Relaxed structures: TaNiGa

Films of TaNiGa with (11-20) faces were cut to different thicknesses. Each has the bulk's composition, and bare surfaces. The in-plane lattice was held at the bulk's, and all atoms relaxed.

TaNiGa (P-6m2), relaxed in PBEsol (VASP):
{"group": "P-6m2", "cell": {"a": 4.117, "c": 2.85}, "sites": [["Ga", "1d", "1/3", "2/3", 0.5], ["Ni", "1b", 0, 0, 0.5], ["Ta", "1e", "2/3", "1/3", 0]]}

The (11-20) surface of TaNiGa (P-6m2), 4.1 Å film, relaxed in r2SCAN (VASP):
6
Lattice="2.8691 0 0 0 7.1525 0 0 0 15.0584" pbc="T T F"
Ga 1.435 5.822 6.126
Ni 1.435 1.358 6.568
Ta 0 3.549 6.922
Ta 0 7.125 8.137
Ni 1.435 4.934 8.49
Ga 1.435 2.246 8.932

The (11-20) surface of TaNiGa (P-6m2), 4.1 Å film, relaxed in PBEsol (VASP):
6
Lattice="2.8505 0 0 0 7.1305 0 0 0 15.0584" pbc="T T F"
Ga 1.425 5.812 6.126
Ni 1.425 1.353 6.573
Ta 0 3.531 6.918
Ta 0 7.096 8.141
Ni 1.425 4.918 8.485
Ga 1.425 2.247 8.932

The (11-20) surface of TaNiGa (P-6m2), 6.2 Å film, relaxed in r2SCAN (VASP):
9
Lattice="2.8691 0 0 0 7.1525 0 0 0 17.1168" pbc="T T F"
Ga 1.435 5.943 6.273
Ni 1.435 1.211 6.545
Ta 0 3.582 6.676
Ga 1.435 2.351 8.558
Ni 1.435 4.84 8.558
Ta 0 7.098 8.558
Ta 0 3.582 10.441
Ni 1.435 1.211 10.571
Ga 1.435 5.943 10.844

The (11-20) surface of TaNiGa (P-6m2), 6.2 Å film, relaxed in PBEsol (VASP):
9
Lattice="2.8505 0 0 0 7.1305 0 0 0 17.1168" pbc="T T F"
Ga 1.425 5.926 6.28
Ni 1.425 1.21 6.552
Ta 0 3.562 6.676
Ga 1.425 2.347 8.558
Ni 1.425 4.832 8.558
Ta 0 7.08 8.558
Ta 0 3.562 10.441
Ni 1.425 1.21 10.565
Ga 1.425 5.926 10.837

The (11-20) surface of TaNiGa (P-6m2), 8.2 Å film, relaxed in r2SCAN (VASP):
12
Lattice="2.8691 0 0 0 7.1525 0 0 0 19.1752" pbc="T T F"
Ga 1.435 5.896 6.233
Ni 1.435 1.276 6.542
Ta 0 3.537 6.652
Ta 0 7.151 8.357
Ni 1.435 4.769 8.51
Ga 1.435 2.406 8.696
Ga 1.435 5.982 10.479
Ni 1.435 1.192 10.665
Ta 0 3.574 10.819
Ta 0 7.113 12.523
Ni 1.435 4.852 12.633
Ga 1.435 2.319 12.942

The (11-20) surface of TaNiGa (P-6m2), 8.2 Å film, relaxed in PBEsol (VASP):
12
Lattice="2.8505 0 0 0 7.1305 0 0 0 19.1752" pbc="T T F"
Ga 1.425 5.884 6.243
Ni 1.425 1.265 6.551
Ta 0 3.522 6.652
Ta 0 7.127 8.373
Ni 1.425 4.76 8.517
Ga 1.425 2.399 8.687
Ga 1.425 5.965 10.488
Ni 1.425 1.194 10.658
Ta 0 3.562 10.802
Ta 0 7.087 12.523
Ni 1.425 4.83 12.624
Ga 1.425 2.319 12.932

The (11-20) surface of TaNiGa (P-6m2), 10.3 Å film, relaxed in r2SCAN (VASP):
15
Lattice="2.8691 0 0 0 7.1525 0 0 0 21.2336" pbc="T T F"
Ga 1.435 5.905 6.231
Ni 1.435 1.265 6.535
Ta 0 3.569 6.693
Ta 0 7.115 8.38
Ni 1.435 4.798 8.559
Ga 1.435 2.356 8.652
Ni 1.435 1.146 10.617
Ta 0 3.621 10.617
Ga 1.435 6.013 10.617
Ga 1.435 2.356 12.582
Ni 1.435 4.798 12.675
Ta 0 7.115 12.853
Ta 0 3.569 14.541
Ni 1.435 1.265 14.698
Ga 1.435 5.905 15.003

The (11-20) surface of TaNiGa (P-6m2), 10.3 Å film, relaxed in PBEsol (VASP):
15
Lattice="2.8505 0 0 0 7.1305 0 0 0 21.2336" pbc="T T F"
Ga 1.425 5.892 6.239
Ni 1.425 1.256 6.55
Ta 0 3.547 6.694
Ta 0 7.093 8.397
Ni 1.425 4.784 8.561
Ga 1.425 2.352 8.655
Ni 1.425 1.149 10.617
Ta 0 3.617 10.617
Ga 1.425 5.995 10.617
Ga 1.425 2.352 12.579
Ni 1.425 4.784 12.672
Ta 0 7.093 12.837
Ta 0 3.547 14.539
Ni 1.425 1.256 14.684
Ga 1.425 5.892 14.995
